WTiNbVO8 (Pm)

This crystal was modelled from WTiV2O8 (Pm; itself made from VO2 by substitution) by replacing 50% of the V by Nb in an ordered pattern.

PBEsol: plane-wave DFT (VASP), gave the structure
PET-OMat-S: machine-learned potential, relaxed for itself

Computing times, on virtual CPUs of a shared server
Method | k-points | One run
PBEsol (VASP) | 7×12×4 | 3.7 min on 12 CPUs
PET-OMat-S | n/a | under 1 s on 1 CPU
One run is the wall time to compute the 12-atom cell from scratch, at fixed geometry with those k-points, plus any analysis of its bands, orbitals and charges, which differs between methods.

A machine-learned potential finds that this structure, once disturbed, distorts and gains at least 6 meV per atom. The density of states is a broadened average over interpolated bands, and can be 20% or more from the value at the Fermi level itself. PBEsol often misses the gap of magnetic compounds like this one. The spins were started parallel, and another order may lie lower.

The crystal is monoclinic (Pm). Its primitive cell in fractional coordinates:
a, b, c = 4.734, 2.884, 9.477 Å; α, β, γ = 90°, 89.52°, 90°
O 0.7146 0 0.8502
O 0.2898 0 0.6439
O 0.7963 0.5 0.5996
O 0.2221 0.5 0.8933
O 0.6892 0 0.3531
O 0.3003 0 0.1546
O 0.7854 0.5 0.108
O 0.1873 0.5 0.4004
Ti 0.9939 0 0.4852
Nb 0.0126 0 0.0126
V 0.5008 0.5 0.2571
W 0.5076 0.5 0.742

Formation energy (eV/atom): PBEsol gives −2.557
Spin moment per atom (μB): PBEsol gives 0.17
Volume per atom (Å³): PBEsol gives 10.78, PET-OMat-S gives 11.61
Bulk modulus (GPa): PET-OMat-S gives 187
Density of states within 0.4 eV of E_F (states/eV per atom): PBEsol gives 0.48

It has no band gap in PBEsol.

At 0 K, PET-OMat-S finds it unstable, with imaginary vibration in a supercell of 48 atoms (down to 229i cm⁻¹).